Relaxed structures: ThIr2Si2

One point defect at a time was put into ThIr2Si2: Ir vacancy (4-fold site); B interstitial. The perfect cell has 30 atoms. Its lattice was held, and the atoms relaxed.

A neutral Ir vacancy (4-fold site) in ThIr2Si2 (P4/nmm), 30-atom cell, relaxed in r2SCAN:
{"group": "C222", "cell": {"a": 5.907, "b": 17.722, "c": 9.931}, "sites": [["Ir", "2b", 0, 0.5, 0], ["Ir", "4g", 0, 0.1688, 0], ["Ir", "4g", 0, 0.3334, 0], ["Ir", "4k", 0.25, 0.25, 0.3778], ["Ir", "8l", 0.2469, 0.0813, 0.6309], ["Si", "2c", 0, 0.5, 0.5], ["Si", "2d", 0, 0, 0.5], ["Si", "4h", 0, 0.1641, 0.5], ["Si", "4h", 0, 0.3366, 0.5], ["Si", "4k", 0.25, 0.25, 0.1325], ["Si", "8l", 0.2481, 0.0845, 0.8778], ["Th", "4k", 0.25, 0.25, 0.7427], ["Th", "8l", 0.2452, 0.4158, 0.2502]]}

A neutral Ir vacancy (4-fold site) in ThIr2Si2 (P4/nmm), 30-atom cell, relaxed in PBEsol:
{"group": "C222", "cell": {"a": 5.865, "b": 17.594, "c": 9.897}, "sites": [["Ir", "2b", 0, 0.5, 0], ["Ir", "4g", 0, 0.169, 0], ["Ir", "4g", 0, 0.3339, 0], ["Ir", "4k", 0.25, 0.25, 0.377], ["Ir", "8l", 0.2469, 0.0813, 0.6315], ["Si", "2c", 0, 0.5, 0.5], ["Si", "2d", 0, 0, 0.5], ["Si", "4h", 0, 0.1644, 0.5], ["Si", "4h", 0, 0.3364, 0.5], ["Si", "4k", 0.25, 0.25, 0.1333], ["Si", "8l", 0.2448, 0.0836, 0.8774], ["Th", "4k", 0.25, 0.25, 0.7451], ["Th", "8l", 0.2444, 0.4154, 0.2499]]}

A neutral B interstitial in ThIr2Si2 (P4/nmm), 30-atom cell, relaxed in r2SCAN:
31
Lattice="-4.1772 -4.1772 0 8.3544 -4.1772 0 0 0 9.9314" pbc="T T T"
Ir -2.089 -2.092 0.027
Si 2.089 -4.181 1.242
Si 6.215 -4.229 1.261
Si -2.038 -4.133 1.261
Th 3.861 -6.301 2.457
Th 0.316 -2.061 2.457
Th 4.177 -2.092 2.524
B -2.089 -2.092 2.787
Ir 6.238 -4.3 3.682
Ir 2.089 -4.181 3.737
Ir -2.061 -4.062 3.682
Si 0 -0.004 4.923
Si 2.05 -6.329 4.963
Si -0.004 -4.175 4.965
Si 4.182 -4.187 4.965
Si -2.089 -2.092 5.05
Si 2.127 -2.033 4.963
Ir 4.152 -6.293 6.2
Ir 0.026 -2.069 6.2
Ir 4.177 -2.092 6.188
Th -2.09 -4.156 7.417
Th 2.089 -4.181 7.373
Th 6.267 -4.206 7.417
Si 4.169 -6.272 8.622
Si 0.008 -2.09 8.622
Si 4.177 -2.092 8.584
Ir 2.063 -6.277 9.889
Ir 0.009 -4.179 9.902
Ir 4.168 -4.183 9.902
Ir 2.114 -2.085 9.889
Ir 0 -0.004 9.927

A neutral B interstitial in ThIr2Si2 (P4/nmm), 30-atom cell, relaxed in PBEsol:
31
Lattice="-4.1469 -4.1469 0 8.2939 -4.1469 0 0 0 9.8967" pbc="T T T"
Ir 0 -0.004 0
Ir -2.073 -2.077 0.058
Si 2.073 -4.151 1.252
Si 6.166 -4.185 1.266
Si -2.019 -4.116 1.266
Th 3.827 -6.254 2.458
Th 4.147 -2.077 2.511
Th 0.32 -2.048 2.458
B -2.073 -2.077 2.697
Ir 6.191 -4.274 3.66
Ir 2.073 -4.151 3.723
Ir -2.044 -4.027 3.66
Si 2.036 -6.287 4.945
Si 4.152 -4.159 4.95
Si -0.005 -4.142 4.95
Si 2.111 -2.015 4.945
Si 0 -0.004 4.897
Si -2.073 -2.077 5.03
Ir 4.121 -6.25 6.184
Ir 0.026 -2.051 6.184
Ir 4.147 -2.077 6.174
Th 2.073 -4.151 7.351
Th 6.221 -4.176 7.398
Th -2.074 -4.126 7.398
Si 4.146 -6.227 8.59
Si 0.001 -2.074 8.59
Si 4.147 -2.077 8.55
Ir 2.05 -6.23 9.856
Ir 4.135 -4.153 9.866
Ir 0.012 -4.148 9.866
Ir 2.097 -2.071 9.856
